Crystal record: RbK2Co3F9 (P1)

The starting structure is that of RbCoF3 (P63/mmc), with the Rb on one of its sites replaced by K.

VASP relaxed the atoms and the lattice in PBE+U, with PBE PAW potentials (F, K_sv, Co, Rb_sv), a 520 eV cutoff, Gaussian smearing of 0.05 eV, U = 3.32 eV on Co d and 5×5×2 k-points along the computed cell's own vectors. The spins are collinear and spin–orbit coupling is left out, so no moment has an orbital part. An atom's moment is the part within a sphere round it, so the atoms' moments needn't add up to the cell's. In a test, such moments on V to Ni lay typically 0.2 to 0.4 μB from measured ordered moments. In a test, a search of spin orders like the one below ended with antiparallel spins for three in four known antiferromagnets, and with parallel ones for seven in eight ferromagnets.

Computing times, on virtual CPUs of a shared Intel Xeon server
Method | k-points | Work | Runs | Total CPU time
PBE+U (VASP) | 5×5×2 | 1 cell of 30 atoms, relaxed | 12 | 65 h
A total includes any relaxation, mostly from another method's geometry, and further runs for band edges, spin states, other properties or references, whose cells and meshes can differ.

The relaxed crystal lies within 0.1 Å of the higher symmetry P63/mmc. In a test of crystals so near a higher symmetry, about one in twenty had stopped over 1 meV per atom short of its minimum. The PBE+U formation energy is against the pure elements, each relaxed by the same method but with no U on Co. It includes the fitted corrections of Wang et al. (2021) that the Materials Project uses: −0.462 eV for each F and −1.638 eV for each Co. In a test on known compounds, such values lay typically 0.05 eV per atom from measured enthalpies, and over 0.18 in one case of ten. It doesn't show whether the crystal is stable against other compounds.

Property | Method and value
Net spin moment of the 30-atom cell | PBE+U gives 12.00 μB
Formation energy | PBE+U gives −2.657 eV/atom
Volume | PBE+U gives 14.78 Å³ per atom

In PBE+U the state given has antiparallel spins that don't cancel, and a gap at the computed k-points. Its spins started with sizes of 4 μB on Co. The crystal was first relaxed from a start with parallel spins, and two other patterns of signs were then tried at that geometry. The lower lay 16 meV per atom of Co below the first state, so it was relaxed in its turn and was taken further. The first had parallel spins, with a net moment of 18.00 μB for this cell. An order that wasn't tried may lie lower. While the symmetry was kept, the lowest of these states had partly filled d levels and no gap. So it was relaxed again with no symmetry, which lets the d orbitals fill otherwise. That lowered it by 63 meV per atom, and gave the structure and values here. The orders weren't compared again. Any distortions of under 0.02 Å were then averaged out. The crystal started in the space group P63/mmc and ended in P1. That change may belong to this one state at 0 K, and need not be seen in a sample.

The crystal is triclinic (P1). Its 30-atom cell in fractional coordinates:
a, b, c = 5.923, 5.926, 14.586 Å; α, β, γ = 90.02°, 89.96°, 119.99°
F 0.5145 0.4854 0.2502
F 0.4854 0.9703 0.7492
F 0.1656 0.8321 0.9204
F 0.8347 0.1653 0.4192
F 0.3352 0.1676 0.0782
F 0.6643 0.8283 0.9211
F 0.6674 0.8317 0.5795
F 0.1645 0.8322 0.5797
F 0.8368 0.6676 0.4195
F 0.4863 0.5144 0.75
F 0.8334 0.665 0.0784
F 0.1662 0.3322 0.9204
F 0.9717 0.4864 0.2489
F 0.0274 0.515 0.7503
F 0.3318 0.166 0.4198
F 0.512 0.0279 0.2492
F 0.8337 0.1648 0.0794
F 0.1624 0.33 0.5802
K 0.331 0.6652 0.4015
K 0.6668 0.3381 0.9052
K 0.3323 0.6668 0.0941
K 0.6681 0.3336 0.5977
Co 0.6657 0.3336 0.155
Co 0.3322 0.6653 0.6542
Co 0.3334 0.6675 0.8443
Co 0.9995 0.9988 0.4997
Co 0.9996 0.9997 0.9996
Co 0.667 0.3328 0.3451
Rb 0 0.999 0.2492
Rb 0.999 0.9988 0.75

Spin moments in μB, in the same order of atoms:
PBE+U: 0.06 0.06 0.00 0.05 0.00 0.00 0.05 0.05 0.05 0.06 0.00 0.00 0.06 0.06 0.05 0.06 0.00 0.05 0.00 0.00 0.00 0.00 2.77 2.79 2.77 2.82 −2.77 2.79 0.00 0.00